Crystal record: NiNb2S4TeSe (P-1)

NiNb2S4TeSe was built from NiNb2S4Se2 (C2/m) by replacing 50% of the Se by Te in an ordered pattern.

How was it computed?
The geometry is from r2SCAN+D3(BJ) (our DFT code, 500 eV cutoff) under symmetry constraints. Values from rVV10 (our DFT code) follow a separate relaxation.

Computing times, on virtual CPUs of a shared AMD EPYC server
Method | k-points | One run
r2SCAN+D3(BJ) (our DFT code) | 6×5×4 | 2.2 min on 2 CPUs
r2SCAN+D3(BJ) (GPAW) | 6×5×4 | not given
rVV10 (our DFT code) | 6×5×4 | 98 s on 2 CPUs
r2SCAN (our DFT code) | 6×5×4 | 73 s on 2 CPUs
rMS-RPBEl (VASP) | 6×5×4 | not given
HISS+SOC (our DFT code) | 6×5×4 | 20 min on 16 CPUs
One run is the wall time to compute the 18-atom cell from scratch, at fixed geometry with those k-points, plus any analysis of its bands, orbitals and charges, which differs between methods.

The properties listed below are for a state with no moment on Ni. The formation energy's elemental references include the S8 molecule.

Where are the atoms?
data_NiNb2S4TeSe
_symmetry_space_group_name_H-M 'P-1'
_symmetry_Int_Tables_number 2
_cell_length_a 6.459
_cell_length_b 6.663
_cell_length_c 9.222
_cell_angle_alpha 100.57
_cell_angle_beta 98.86
_cell_angle_gamma 104.49
loop_
_atom_site_label
_atom_site_fract_x
_atom_site_fract_y
_atom_site_fract_z
S1 0.2615 0.2869 0.8895
S2 0.717 0.2103 0.1191
S3 0.2062 0.1874 0.5501
S4 0.2099 0.6883 0.5472
Ni1 0.9948 0.252 0.0094
Te1 0.271 0.8727 0.2357
Se1 0.2371 0.368 0.244
Nb1 0.9349 0.0593 0.2902
Nb2 0.067 0.4471 0.7098

What is known of its stability?
At 0 K, rVV10 finds no imaginary vibration at the zone centre.

What does the calculation predict?
Method | Formation energy (eV/atom) | Volume per atom (Å³) | Bulk modulus (GPa) | Shear modulus (GPa)
r2SCAN+D3(BJ) | −0.900 | 20.52 | n/a | n/a
rVV10 | −0.792 | 21.28 | 39 | 19

It has no band gap in r2SCAN+D3(BJ). It has none in HISS+SOC either.